Relaxed structures: ZrCoGa

Films of ZrCoGa with (10-10) faces were cut to different thicknesses. Each has the bulk's composition, and bare surfaces. The in-plane lattice was held at the bulk's, and all atoms relaxed.

ZrCoGa (P-62m), relaxed in r2SCAN (VASP):
{"group": "P-62m", "cell": {"a": 6.913, "c": 3.323}, "sites": [["Co", "1a", 0, 0, 0], ["Co", "2d", "1/3", "2/3", 0.5], ["Ga", "3g", 0, 0.2614, 0.5], ["Zr", "3f", 0, 0.5972, 0]]}

The (10-10) surface of ZrCoGa (P-62m), 7.9 Å film, relaxed in r2SCAN (VASP):
12
Lattice="6.9133 0 0 0 3.3225 0 0 0 18.9401" pbc="T T F"
Ga 1.657 1.661 6.344
Co 3.359 0 6.638
Zr 6.271 0 6.678
Ga 4.382 1.661 8.07
Co 6.905 1.661 8.433
Zr 2.112 0 8.805
Zr 5.568 0 10.135
Co 3.449 1.661 10.508
Ga 0.926 1.661 10.87
Zr 2.814 0 12.262
Co 6.816 0 12.302
Ga 5.113 1.661 12.597

The (10-10) surface of ZrCoGa (P-62m), 7.9 Å film, relaxed in PBEsol (VASP):
12
Lattice="6.8591 0 0 0 3.3125 0 0 0 18.9401" pbc="T T F"
Ga 1.645 1.656 6.359
Co 3.35 0 6.654
Zr 6.204 0 6.7
Ga 4.346 1.656 8.096
Co 6.854 1.656 8.436
Zr 2.095 0 8.809
Zr 5.524 0 10.131
Co 3.424 1.656 10.504
Ga 0.916 1.656 10.844
Zr 2.775 0 12.24
Co 6.779 0 12.286
Ga 5.074 1.656 12.581

The (10-10) surface of ZrCoGa (P-62m), 13.9 Å film, relaxed in r2SCAN (VASP):
21
Lattice="6.9133 0 0 0 3.3225 0 0 0 24.8803" pbc="T T F"
Ga 1.674 1.661 6.363
Co 3.374 0 6.582
Zr 6.239 0 6.65
Ga 4.357 1.661 8.033
Co 6.886 1.661 8.365
Zr 2.128 0 8.842
Zr 5.525 0 10.082
Co 3.476 1.661 10.433
Ga 0.917 1.661 10.841
Co 0.015 0 12.44
Zr 2.761 0 12.44
Ga 5.096 1.661 12.44
Ga 0.917 1.661 14.04
Co 3.476 1.661 14.447
Zr 5.525 0 14.798
Zr 2.128 0 16.038
Co 6.886 1.661 16.515
Ga 4.357 1.661 16.847
Zr 6.239 0 18.23
Co 3.374 0 18.298
Ga 1.674 1.661 18.517

The (10-10) surface of ZrCoGa (P-62m), 13.9 Å film, relaxed in PBEsol (VASP):
21
Lattice="6.8591 0 0 0 3.3125 0 0 0 24.8803" pbc="T T F"
Ga 1.661 1.656 6.4
Co 3.364 0 6.623
Zr 6.183 0 6.696
Ga 4.322 1.656 8.075
Co 6.836 1.656 8.4
Zr 2.105 0 8.864
Zr 5.479 0 10.096
Co 3.447 1.656 10.449
Ga 0.909 1.656 10.85
Co 0.014 0 12.44
Zr 2.742 0 12.44
Ga 5.054 1.656 12.44
Ga 0.909 1.656 14.031
Co 3.447 1.656 14.431
Zr 5.479 0 14.785
Zr 2.105 0 16.016
Co 6.836 1.656 16.481
Ga 4.322 1.656 16.805
Zr 6.183 0 18.184
Co 3.364 0 18.257
Ga 1.661 1.656 18.481

The (10-10) surface of ZrCoGa (P-62m), 19.8 Å film, relaxed in r2SCAN (VASP):
30
Lattice="6.9133 0 0 0 3.3225 0 0 0 30.8204" pbc="T T F"
Ga 1.676 1.661 6.316
Co 3.372 0 6.543
Zr 6.255 0 6.611
Ga 4.365 1.661 7.985
Co 6.89 1.661 8.332
Zr 2.129 0 8.791
Zr 5.524 0 10.043
Co 3.476 1.661 10.397
Ga 0.921 1.661 10.796
Co 0.008 0 12.383
Zr 2.771 0 12.401
Ga 5.102 1.661 12.43
Ga 0.89 1.661 13.972
Co 3.45 1.661 14.41
Zr 5.511 0 14.835
Zr 2.054 0 15.985
Co 6.907 1.661 16.411
Ga 4.347 1.661 16.849
Co 3.465 0 18.437
Zr 6.227 0 18.419
Ga 1.645 1.661 18.39
Ga 4.377 1.661 20.024
Co 0.019 1.661 20.424
Zr 2.068 0 20.777
Zr 5.586 0 22.029
Co 3.433 1.661 22.489
Ga 0.908 1.661 22.835
Zr 2.798 0 24.209
Co 6.829 0 24.277
Ga 5.132 1.661 24.504

The (10-10) surface of ZrCoGa (P-62m), 19.8 Å film, relaxed in PBEsol (VASP):
30
Lattice="6.8591 0 0 0 3.3125 0 0 0 30.8204" pbc="T T F"
Ga 1.66 1.656 6.397
Co 3.362 0 6.625
Zr 6.192 0 6.697
Ga 4.328 1.656 8.072
Co 6.839 1.656 8.407
Zr 2.108 0 8.857
Zr 5.48 0 10.097
Co 3.448 1.656 10.453
Ga 0.914 1.656 10.845
Co 0.007 0 12.418
Zr 2.755 0 12.434
Ga 5.062 1.656 12.462
Ga 0.884 1.656 13.988
Co 3.422 1.656 14.42
Zr 5.466 0 14.844
Zr 2.036 0 15.976
Co 6.852 1.656 16.4
Ga 4.314 1.656 16.832
Co 3.437 0 18.402
Zr 6.185 0 18.387
Ga 1.632 1.656 18.358
Ga 4.344 1.656 19.975
Co 0.019 1.656 20.368
Zr 2.051 0 20.724
Zr 5.538 0 21.964
Co 3.41 1.656 22.414
Ga 0.899 1.656 22.748
Zr 2.763 0 24.124
Co 6.791 0 24.195
Ga 5.09 1.656 24.424
